Relaxed structures: TiTaSi4

One point defect at a time was put into TiTaSi4: Ti vacancy; Ti-on-Ta antisite. The perfect cell has 36 atoms. Its lattice was held, and the atoms relaxed.

A neutral Ti-on-Ta antisite in TiTaSi4 (F222), 36-atom cell, relaxed in PBEsol (VASP):
{"group": "C222", "cell": {"a": 8.567, "b": 14.33, "c": 8.249}, "sites": [["Si", "4i", 0, 0, 0.338], ["Si", "4j", 0, 0.5, 0.1634], ["Si", "4k", 0.25, 0.25, 0.094], ["Si", "4k", 0.25, 0.25, 0.4054], ["Si", "8l", 0.0001, 0.3347, 0.6609], ["Si", "8l", 0.0002, 0.1669, 0.8372], ["Si", "8l", 0.2479, 0.4182, 0.5897], ["Si", "8l", 0.2498, 0.4167, 0.9054], ["Ta", "2a", 0, 0, 0], ["Ta", "4g", 0, 0.3333, 0], ["Ta", "4h", 0, 0.1666, 0.5], ["Ti", "2c", 0, 0.5, 0.5], ["Ti", "4k", 0.25, 0.25, 0.7494], ["Ti", "8l", 0.2496, 0.0836, 0.2498]]}
